Relaxed structures: Ga3AlSb3As

In Ga3AlSb3As, every Sb atom was replaced by N, P or Bi. Each began in the structure of Ga3AlSb3As, and the atoms and the lattice relaxed within its symmetry.

Ga3AlSb3As (Pm), relaxed in HISS:
{"group": "Pm", "cell": {"a": 7.344, "b": 4.24, "c": 7.345, "beta": 109.44}, "sites": [["Al", "1b", 0.0072, 0.5, 0.0169], ["As", "1b", 0.1256, 0.5, 0.3769], ["Ga", "1a", 0.0076, 0, 0.4922], ["Ga", "1a", 0.4993, 0, 0.9983], ["Ga", "1b", 0.486, 0.5, 0.4943], ["Sb", "1a", 0.1251, 0, 0.8745], ["Sb", "1a", 0.6237, 0, 0.3733], ["Sb", "1b", 0.6255, 0.5, 0.8737]]}

Ga3AlAsN3 (Pm), relaxed in r2SCAN:
{"group": "Pm", "cell": {"a": 5.859, "b": 3.349, "c": 5.899, "beta": 108.69}, "sites": [["Al", "1b", 0.9842, 0.5, 0.9539], ["As", "1b", 0.1271, 0.5, 0.3663], ["Ga", "1a", 0.5054, 0, 0.0017], ["Ga", "1a", 0.9721, 0, 0.5308], ["Ga", "1b", 0.5371, 0.5, 0.5148], ["N", "1a", 0.1139, 0, 0.8796], ["N", "1a", 0.6247, 0, 0.3766], ["N", "1b", 0.6354, 0.5, 0.8762]]}

Ga3AlAsN3 (Pm), relaxed in PBEsol:
{"group": "Pm", "cell": {"a": 5.879, "b": 3.322, "c": 5.921, "beta": 108.82}, "sites": [["Al", "1b", 0.9826, 0.5, 0.9514], ["As", "1b", 0.1286, 0.5, 0.3642], ["Ga", "1a", 0.5046, 0, 0.002], ["Ga", "1a", 0.9703, 0, 0.5325], ["Ga", "1b", 0.539, 0.5, 0.517], ["N", "1a", 0.1159, 0, 0.8796], ["N", "1a", 0.6245, 0, 0.3764], ["N", "1b", 0.6345, 0.5, 0.8769]]}

Ga3AlAsN3 (Pm), relaxed in r2SCAN+SOC:
{"group": "Pm", "cell": {"a": 5.859, "b": 3.349, "c": 5.899, "beta": 108.69}, "sites": [["Al", "1b", 0.9842, 0.5, 0.9539], ["As", "1b", 0.1271, 0.5, 0.3663], ["Ga", "1a", 0.5054, 0, 0.0017], ["Ga", "1a", 0.9721, 0, 0.5308], ["Ga", "1b", 0.5371, 0.5, 0.5148], ["N", "1a", 0.114, 0, 0.8796], ["N", "1a", 0.6247, 0, 0.3767], ["N", "1b", 0.6354, 0.5, 0.8762]]}

Ga3AlAsN3 (Pm), relaxed in HISS:
{"group": "Pm", "cell": {"a": 5.797, "b": 3.35, "c": 5.831, "beta": 108.54}, "sites": [["Al", "1b", 0.9856, 0.5, 0.9554], ["As", "1b", 0.1255, 0.5, 0.3678], ["Ga", "1a", 0.5052, 0, 0.0016], ["Ga", "1a", 0.9731, 0, 0.5298], ["Ga", "1b", 0.5358, 0.5, 0.5133], ["N", "1a", 0.1158, 0, 0.8799], ["N", "1a", 0.6243, 0, 0.3766], ["N", "1b", 0.6347, 0.5, 0.8756]]}

Ga3AlAsN3 (Pm), relaxed in HSE06:
{"group": "Pm", "cell": {"a": 5.848, "b": 3.359, "c": 5.885, "beta": 108.59}, "sites": [["Al", "1b", 0.9846, 0.5, 0.9541], ["As", "1b", 0.1262, 0.5, 0.3664], ["Ga", "1a", 0.5058, 0, 0.0019], ["Ga", "1a", 0.9722, 0, 0.5308], ["Ga", "1b", 0.5368, 0.5, 0.5142], ["N", "1a", 0.1149, 0, 0.8801], ["N", "1a", 0.6243, 0, 0.3765], ["N", "1b", 0.6353, 0.5, 0.876]]}

Ga3AlAsP3 (Pm), relaxed in r2SCAN:
{"group": "Pm", "cell": {"a": 6.749, "b": 3.897, "c": 6.75, "beta": 109.47}, "sites": [["Al", "1b", 0.0078, 0.5, 0.0026], ["As", "1b", 0.6261, 0.5, 0.8753], ["Ga", "1a", 0.4953, 0, 0.0041], ["Ga", "1a", 0, 0, 0.4996], ["Ga", "1b", 0.4971, 0.5, 0.4937], ["P", "1a", 0.1246, 0, 0.8746], ["P", "1a", 0.6246, 0, 0.375], ["P", "1b", 0.1247, 0.5, 0.3751]]}

Ga3AlAsP3 (Pm), relaxed in PBEsol:
{"group": "Pm", "cell": {"a": 6.736, "b": 3.89, "c": 6.737, "beta": 109.47}, "sites": [["Al", "1b", 0.0082, 0.5, 0.0029], ["As", "1b", 0.626, 0.5, 0.8752], ["Ga", "1a", 0.4952, 0, 0.0044], ["Ga", "1a", 0.9997, 0, 0.4994], ["Ga", "1b", 0.497, 0.5, 0.4934], ["P", "1a", 0.1246, 0, 0.8741], ["P", "1a", 0.6245, 0, 0.3751], ["P", "1b", 0.1247, 0.5, 0.3755]]}

Ga3AlAsP3 (Pm), relaxed in r2SCAN+SOC:
{"group": "Pm", "cell": {"a": 6.749, "b": 3.897, "c": 6.749, "beta": 109.46}, "sites": [["Al", "1b", 0.0078, 0.5, 0.0026], ["As", "1b", 0.6261, 0.5, 0.8753], ["Ga", "1a", 0.4953, 0, 0.0041], ["Ga", "1a", 0, 0, 0.4996], ["Ga", "1b", 0.4971, 0.5, 0.4937], ["P", "1a", 0.1246, 0, 0.8746], ["P", "1a", 0.6246, 0, 0.375], ["P", "1b", 0.1247, 0.5, 0.3751]]}

Ga3AlAsP3 (Pm), relaxed in HISS:
{"group": "Pm", "cell": {"a": 6.721, "b": 3.881, "c": 6.722, "beta": 109.47}, "sites": [["Al", "1b", 0.0077, 0.5, 0.0027], ["As", "1b", 0.6257, 0.5, 0.8752], ["Ga", "1a", 0.4953, 0, 0.0042], ["Ga", "1a", 0, 0, 0.4995], ["Ga", "1b", 0.4972, 0.5, 0.4937], ["P", "1a", 0.1247, 0, 0.8744], ["P", "1a", 0.6246, 0, 0.375], ["P", "1b", 0.1248, 0.5, 0.3753]]}

Ga3AlAsP3 (Pm), relaxed in HSE06:
{"group": "Pm", "cell": {"a": 6.762, "b": 3.904, "c": 6.762, "beta": 109.46}, "sites": [["Al", "1b", 0.0079, 0.5, 0.0028], ["As", "1b", 0.6263, 0.5, 0.8753], ["Ga", "1a", 0.4952, 0, 0.0042], ["Ga", "1a", 0.9999, 0, 0.4995], ["Ga", "1b", 0.4971, 0.5, 0.4935], ["P", "1a", 0.1243, 0, 0.8748], ["P", "1a", 0.6247, 0, 0.3751], ["P", "1b", 0.1246, 0.5, 0.3747]]}

Ga3AlBi3As (Pm), relaxed in PBEsol:
{"group": "Pm", "cell": {"a": 7.563, "b": 4.361, "c": 7.567, "beta": 109.57}, "sites": [["Al", "1b", 0.9732, 0.5, 0.9879], ["As", "1b", 0.6212, 0.5, 0.8741], ["Bi", "1a", 0.1265, 0, 0.8779], ["Bi", "1a", 0.6267, 0, 0.3759], ["Bi", "1b", 0.127, 0.5, 0.3718], ["Ga", "1a", 0.0031, 0, 0.5025], ["Ga", "1a", 0.5131, 0, 0.9886], ["Ga", "1b", 0.5093, 0.5, 0.5215]]}

Ga3AlBi3As (Pm), relaxed in r2SCAN+SOC:
{"group": "Pm", "cell": {"a": 7.587, "b": 4.387, "c": 7.599, "beta": 109.56}, "sites": [["Al", "1b", 0.9743, 0.5, 0.9882], ["As", "1b", 0.6231, 0.5, 0.8745], ["Bi", "1a", 0.1259, 0, 0.8779], ["Bi", "1a", 0.6255, 0, 0.3754], ["Bi", "1b", 0.1261, 0.5, 0.3723], ["Ga", "1a", 0.0022, 0, 0.5022], ["Ga", "1a", 0.5134, 0, 0.9876], ["Ga", "1b", 0.5095, 0.5, 0.5221]]}

Ga3AlBi3As (Pm), relaxed in HISS:
{"group": "Pm", "cell": {"a": 7.526, "b": 4.34, "c": 7.53, "beta": 109.49}, "sites": [["Al", "1b", 0.9764, 0.5, 0.9896], ["As", "1b", 0.6228, 0.5, 0.8743], ["Bi", "1a", 0.1252, 0, 0.8757], ["Bi", "1a", 0.6269, 0, 0.3766], ["Bi", "1b", 0.1269, 0.5, 0.3727], ["Ga", "1a", 0.0027, 0, 0.5011], ["Ga", "1a", 0.5109, 0, 0.9894], ["Ga", "1b", 0.5083, 0.5, 0.5205]]}

Ga3AlBi3As (Pm), relaxed in HSE06:
{"group": "Pm", "cell": {"a": 7.579, "b": 4.373, "c": 7.585, "beta": 109.5}, "sites": [["Al", "1b", 0.9759, 0.5, 0.9894], ["As", "1b", 0.6232, 0.5, 0.8746], ["Bi", "1a", 0.1246, 0, 0.8761], ["Bi", "1a", 0.627, 0, 0.3767], ["Bi", "1b", 0.1267, 0.5, 0.372], ["Ga", "1a", 0.0029, 0, 0.5011], ["Ga", "1a", 0.5112, 0, 0.9896], ["Ga", "1b", 0.5085, 0.5, 0.5206]]}

Ga3AlBi3As (Pm), held on the lattice of Ga3AlSb3As, relaxed in r2SCAN:
{"group": "Pm", "cell": {"a": 7.379, "b": 4.27, "c": 7.384, "beta": 109.39}, "sites": [["Al", "1b", 0.9719, 0.5, 0.9869], ["As", "1b", 0.6193, 0.5, 0.8741], ["Bi", "1a", 0.1264, 0, 0.8789], ["Bi", "1a", 0.6283, 0, 0.3767], ["Bi", "1b", 0.1272, 0.5, 0.37], ["Ga", "1a", 0.0056, 0, 0.5028], ["Ga", "1a", 0.5123, 0, 0.9898], ["Ga", "1b", 0.5089, 0.5, 0.5208]]}

Ga3AlBi3As (Pm), held on the lattice of Ga3AlSb3As, relaxed in PBEsol:
{"group": "Pm", "cell": {"a": 7.354, "b": 4.258, "c": 7.36, "beta": 109.35}, "sites": [["Al", "1b", 0.9665, 0.5, 0.9832], ["As", "1b", 0.6141, 0.5, 0.8706], ["Bi", "1a", 0.1296, 0, 0.8845], ["Bi", "1a", 0.6319, 0, 0.3781], ["Bi", "1b", 0.1249, 0.5, 0.3669], ["Ga", "1a", 0.0102, 0, 0.5079], ["Ga", "1a", 0.5159, 0, 0.9916], ["Ga", "1b", 0.5069, 0.5, 0.5172]]}

Ga3AlBi3As (Pm), held on the lattice of Ga3AlSb3As, relaxed in r2SCAN+SOC:
{"group": "Pm", "cell": {"a": 7.378, "b": 4.271, "c": 7.385, "beta": 109.41}, "sites": [["Al", "1b", 0.9726, 0.5, 0.987], ["As", "1b", 0.6203, 0.5, 0.8744], ["Bi", "1a", 0.1275, 0, 0.8799], ["Bi", "1a", 0.6261, 0, 0.3753], ["Bi", "1b", 0.1265, 0.5, 0.3705], ["Ga", "1a", 0.004, 0, 0.5032], ["Ga", "1a", 0.5139, 0, 0.9883], ["Ga", "1b", 0.509, 0.5, 0.5215]]}

Ga3AlBi3As (Pm), held on the lattice of Ga3AlSb3As, relaxed in HISS:
{"group": "Pm", "cell": {"a": 7.341, "b": 4.243, "c": 7.342, "beta": 109.4}, "sites": [["Al", "1b", 0.0116, 0.5, 0.0257], ["As", "1b", 0.1255, 0.5, 0.3795], ["Bi", "1a", 0.1221, 0, 0.8737], ["Bi", "1a", 0.6238, 0, 0.3726], ["Bi", "1b", 0.6288, 0.5, 0.8726], ["Ga", "1a", 0.0105, 0, 0.4886], ["Ga", "1a", 0.498, 0, 0.9958], ["Ga", "1b", 0.4798, 0.5, 0.4915]]}

Ga3AlBi3As (Pm), held on the lattice of Ga3AlSb3As, relaxed in HSE06:
{"group": "Pm", "cell": {"a": 7.386, "b": 4.271, "c": 7.388, "beta": 109.4}, "sites": [["Al", "1b", 0.9733, 0.5, 0.9876], ["As", "1b", 0.6202, 0.5, 0.8748], ["Bi", "1a", 0.1258, 0, 0.8783], ["Bi", "1a", 0.628, 0, 0.3768], ["Bi", "1b", 0.1273, 0.5, 0.37], ["Ga", "1a", 0.005, 0, 0.502], ["Ga", "1a", 0.5116, 0, 0.9902], ["Ga", "1b", 0.5088, 0.5, 0.5205]]}
